NiAuSn4 (P21/c)

The starting structure is a calculated one from the Alexandria database (agm003744700).

The geometry is from r2SCAN (our DFT code, 500 eV cutoff) under symmetry constraints. Single-point runs followed with the hybrid HSE06 (our DFT code). Values from PBEsol (our DFT code) and r2SCAN+rVV10 (our DFT code) follow a separate relaxation.

Computing times, on virtual CPUs of a shared AMD EPYC server
Method | k-points | One run
r2SCAN (our DFT code) | 5×5×5 | 2.1 min on 1 CPU
r2SCAN (VASP) | 5×5×5 | not given
PBEsol (our DFT code) | 5×5×5 | 82 s on 1 CPU
MS0 (VASP) | 5×5×5 | not given
r2SCAN+rVV10 (our DFT code) | 5×5×5 | 76 s on 1 CPU
HSE06 (our DFT code) | 5×5×5 | 78 s on 8 CPUs
One run is the wall time to compute the 12-atom cell from scratch, at fixed geometry with those k-points, plus any analysis of its bands, orbitals and charges, which differs between methods.

The properties listed below are for a state with no moment on Ni. HSE06 tends to make a metal's bands too wide and its moments too large, so a GGA is often nearer to measurement. The density of states is a broadened average over interpolated bands, and can be 20% or more from the value at the Fermi level itself.

{"space_group": "P21/c (No. 14)", "abc_angstrom": [6.506, 6.497, 6.657], "angles": [90, 97.51, 90], "sites": [["Ni", "2a", 0, 0, 0], ["Sn", "4e", 0.0724, 0.3525, 0.1614], ["Sn", "4e", 0.3622, 0.8806, 0.1082], ["Au", "2d", 0.5, 0, 0.5]]}

At 0 K, PBEsol finds no imaginary vibration at the zone centre.

Formation energy (eV/atom): r2SCAN gives −0.043, PBEsol gives −0.144, r2SCAN+rVV10 gives −0.065
Volume per atom (Å³): r2SCAN gives 23.25, PBEsol gives 22.49, r2SCAN+rVV10 gives 22.78
Bulk modulus (GPa): PBEsol gives 78
Density of states within 0.4 eV of E_F (states/eV per atom): r2SCAN gives 0.40, HSE06 gives 0.35, PBEsol gives 0.46, r2SCAN+rVV10 gives 0.41
Highest phonon at Γ (cm⁻¹): PBEsol gives 259

It has no band gap in r2SCAN. It has none in HSE06 either. The machine-learned potential SevenNet-0 has no result, as it relaxes the parent to another structure.